Relaxed structures: Ba2CuAu

A uniaxial stress strained Ba2CuAu along [1-100]. Positive strain is tensile. Indices refer to the conventional cell of the ordered crystal (P63/mmc). The atoms and the rest of the lattice relaxed, so that the only stress is the imposed one.

Ba2CuAu (P63/mmc), relaxed in vdW-DF3-opt1 (Quantum ESPRESSO):
{"group": "P6_3/mmc", "cell": {"a": 4.563, "c": 15.91}, "sites": [["Au", "2b", 0, 0, 0.25], ["Ba", "4f", "1/3", "2/3", 0.6222], ["Cu", "2c", "1/3", "2/3", 0.25]]}

Ba2CuAu (P63/mmc), relaxed in r2SCAN+D4 (our DFT code):
{"group": "P6_3/mmc", "cell": {"a": 4.603, "c": 16.468}, "sites": [["Au", "2b", 0, 0, 0.25], ["Ba", "4f", "1/3", "2/3", 0.625], ["Cu", "2c", "1/3", "2/3", 0.25]]}

Ba2CuAu (P63/mmc), -1.5% uniaxial strain along [1-100], relaxed in r2SCAN (our DFT code):
{"group": "Cmcm", "cell": {"a": 4.647, "b": 7.88, "c": 16.634}, "sites": [["Au", "4c", 0, 0.0016, 0.75], ["Ba", "8f", 0, 0.3313, 0.1257], ["Cu", "4c", 0, 0.3369, 0.75]]}

Ba2CuAu (P63/mmc), -1.5% uniaxial strain along [1-100], relaxed in PBEsol (our DFT code):
{"group": "Cmcm", "cell": {"a": 4.577, "b": 7.759, "c": 16.148}, "sites": [["Au", "4c", 0, 0.0001, 0.75], ["Ba", "8f", 0, 0.3327, 0.1243], ["Cu", "4c", 0, 0.3358, 0.75]]}

Ba2CuAu (P63/mmc), -1.5% uniaxial strain along [1-100], relaxed in HSE06 (our DFT code):
{"group": "Cmcm", "cell": {"a": 4.727, "b": 8.016, "c": 16.438}, "sites": [["Au", "4c", 0, 0.0027, 0.75], ["Ba", "8f", 0, 0.3299, 0.1259], ["Cu", "4c", 0, 0.338, 0.75]]}

Ba2CuAu (P63/mmc), -1.5% uniaxial strain along [1-100], relaxed in LDA (SIESTA) (doubtful: this method may have relaxed the cell to another structure than the given one):
{"group": "Cmcm", "cell": {"a": 4.525, "b": 7.609, "c": 15.689}, "sites": [["Au", "4c", 0, 0.0747, 0.75], ["Ba", "8f", 0, 0.2583, 0.1194], ["Cu", "4c", 0, 0.4109, 0.75]]}

Ba2CuAu (P63/mmc), -0.75% uniaxial strain along [1-100], relaxed in r2SCAN (our DFT code) (doubtful: two programs disagree under PBEsol):
{"group": "Cmcm", "cell": {"a": 4.632, "b": 7.94, "c": 16.612}, "sites": [["Au", "4c", 0, 0.0004, 0.75], ["Ba", "8f", 0, 0.3327, 0.1258], ["Cu", "4c", 0, 0.3346, 0.75]]}

Ba2CuAu (P63/mmc), -0.75% uniaxial strain along [1-100], relaxed in PBEsol (our DFT code) (doubtful: two programs disagree under PBEsol):
{"group": "Cmcm", "cell": {"a": 4.562, "b": 7.818, "c": 16.105}, "sites": [["Au", "4c", 0, 0.0003, 0.75], ["Ba", "8f", 0, 0.3327, 0.1243], ["Cu", "4c", 0, 0.3348, 0.75]]}

Ba2CuAu (P63/mmc), -0.75% uniaxial strain along [1-100], relaxed in HSE06 (our DFT code):
{"group": "Cmcm", "cell": {"a": 4.713, "b": 8.077, "c": 16.419}, "sites": [["Au", "4c", 0, 0.001, 0.75], ["Ba", "8f", 0, 0.3319, 0.126], ["Cu", "4c", 0, 0.3353, 0.75]]}

Ba2CuAu (P63/mmc), -0.75% uniaxial strain along [1-100], relaxed in LDA (SIESTA) (doubtful: this method may have relaxed the cell to another structure than the given one):
{"group": "Cmcm", "cell": {"a": 4.512, "b": 7.667, "c": 15.67}, "sites": [["Au", "4c", 0, 0.0736, 0.75], ["Ba", "8f", 0, 0.2596, 0.1198], ["Cu", "4c", 0, 0.4088, 0.75]]}

Ba2CuAu (P63/mmc), +0.75% uniaxial strain along [1-100], relaxed in r2SCAN (our DFT code):
{"group": "Cmcm", "cell": {"a": 4.605, "b": 8.06, "c": 16.568}, "sites": [["Au", "4c", 0, 0.0013, 0.75], ["Ba", "8f", 0, 0.3349, 0.6261], ["Cu", "4c", 0, 0.3312, 0.25]]}

Ba2CuAu (P63/mmc), +0.75% uniaxial strain along [1-100], relaxed in PBEsol (our DFT code):
{"group": "Cmcm", "cell": {"a": 4.534, "b": 7.936, "c": 16.075}, "sites": [["Au", "4c", 0, 0.0003, 0.75], ["Ba", "8f", 0, 0.3339, 0.6247], ["Cu", "4c", 0, 0.332, 0.25]]}

Ba2CuAu (P63/mmc), +0.75% uniaxial strain along [1-100], relaxed in HSE06 (our DFT code):
{"group": "Cmcm", "cell": {"a": 4.685, "b": 8.2, "c": 16.382}, "sites": [["Au", "4c", 0, 0.0015, 0.75], ["Ba", "8f", 0, 0.3351, 0.6263], ["Cu", "4c", 0, 0.331, 0.25]]}

Ba2CuAu (P63/mmc), +0.75% uniaxial strain along [1-100], relaxed in LDA (SIESTA):
{"group": "Cmcm", "cell": {"a": 4.448, "b": 7.783, "c": 15.737}, "sites": [["Au", "4c", 0, 0, 0.75], ["Ba", "8f", 0, 0.3337, 0.6205], ["Cu", "4c", 0, 0.3325, 0.25]]}

Ba2CuAu (P63/mmc), +1.5% uniaxial strain along [1-100], relaxed in r2SCAN (our DFT code):
{"group": "Cmcm", "cell": {"a": 4.591, "b": 8.12, "c": 16.541}, "sites": [["Au", "4c", 0, 0.0033, 0.75], ["Ba", "8f", 0, 0.337, 0.6262], ["Cu", "4c", 0, 0.3284, 0.25]]}

Ba2CuAu (P63/mmc), +1.5% uniaxial strain along [1-100], relaxed in PBEsol (our DFT code):
{"group": "Cmcm", "cell": {"a": 4.518, "b": 7.995, "c": 16.039}, "sites": [["Au", "4c", 0, 0.002, 0.75], ["Ba", "8f", 0, 0.3359, 0.6247], ["Cu", "4c", 0, 0.3293, 0.25]]}

Ba2CuAu (P63/mmc), +1.5% uniaxial strain along [1-100], relaxed in LDA (VASP):
{"group": "Cmcm", "cell": {"a": 4.457, "b": 7.891, "c": 15.716}, "sites": [["Au", "4c", 0, 0.0022, 0.75], ["Ba", "8f", 0, 0.3359, 0.6235], ["Cu", "4c", 0, 0.329, 0.25]]}

Ba2CuAu (P63/mmc), +1.5% uniaxial strain along [1-100], relaxed in vdW-DF3-opt1 (Quantum ESPRESSO):
{"group": "Cmcm", "cell": {"a": 4.534, "b": 8.022, "c": 15.851}, "sites": [["Au", "4c", 0, 0.0027, 0.75], ["Ba", "8f", 0, 0.3364, 0.6224], ["Cu", "4c", 0, 0.3286, 0.25]]}

Ba2CuAu (P63/mmc), +1.5% uniaxial strain along [1-100], relaxed in r2SCAN+D4 (our DFT code):
{"group": "Cmcm", "cell": {"a": 4.574, "b": 8.091, "c": 16.418}, "sites": [["Au", "4c", 0, 0.0032, 0.75], ["Ba", "8f", 0, 0.3369, 0.6252], ["Cu", "4c", 0, 0.3284, 0.25]]}

Ba2CuAu (P63/mmc), +1.5% uniaxial strain along [1-100], relaxed in HSE06 (our DFT code):
{"group": "Cmcm", "cell": {"a": 4.67, "b": 8.261, "c": 16.366}, "sites": [["Au", "4c", 0, 0.0033, 0.75], ["Ba", "8f", 0, 0.3372, 0.6264], ["Cu", "4c", 0, 0.3284, 0.25]]}

Ba2CuAu (P63/mmc), +1.5% uniaxial strain along [1-100], other dimensions held, relaxed in r2SCAN (our DFT code):
{"group": "Cmcm", "cell": {"a": 4.619, "b": 8.12, "c": 16.59}, "sites": [["Au", "4c", 0, 0.0019, 0.75], ["Ba", "8f", 0, 0.3354, 0.6268], ["Cu", "4c", 0, 0.3303, 0.25]]}

Ba2CuAu (P63/mmc), +1.5% uniaxial strain along [1-100], other dimensions held, relaxed in PBEsol (our DFT code):
{"group": "Cmcm", "cell": {"a": 4.548, "b": 7.995, "c": 16.099}, "sites": [["Au", "4c", 0, 0.0005, 0.75], ["Ba", "8f", 0, 0.3342, 0.6254], ["Cu", "4c", 0, 0.3314, 0.25]]}

Ba2CuAu (P63/mmc), +1.5% uniaxial strain along [1-100], other dimensions held, relaxed in HSE06 (our DFT code):
{"group": "Cmcm", "cell": {"a": 4.699, "b": 8.261, "c": 16.399}, "sites": [["Au", "4c", 0, 0.002, 0.75], ["Ba", "8f", 0, 0.3357, 0.6268], ["Cu", "4c", 0, 0.3303, 0.25]]}

Ba2CuAu (P63/mmc), +1.5% uniaxial strain along [1-100], other dimensions held, relaxed in LDA (SIESTA):
{"group": "Cmcm", "cell": {"a": 4.46, "b": 7.841, "c": 15.766}, "sites": [["Au", "4c", 0, 0.0041, 0.75], ["Ba", "8f", 0, 0.3378, 0.6214], ["Cu", "4c", 0, 0.328, 0.25]]}
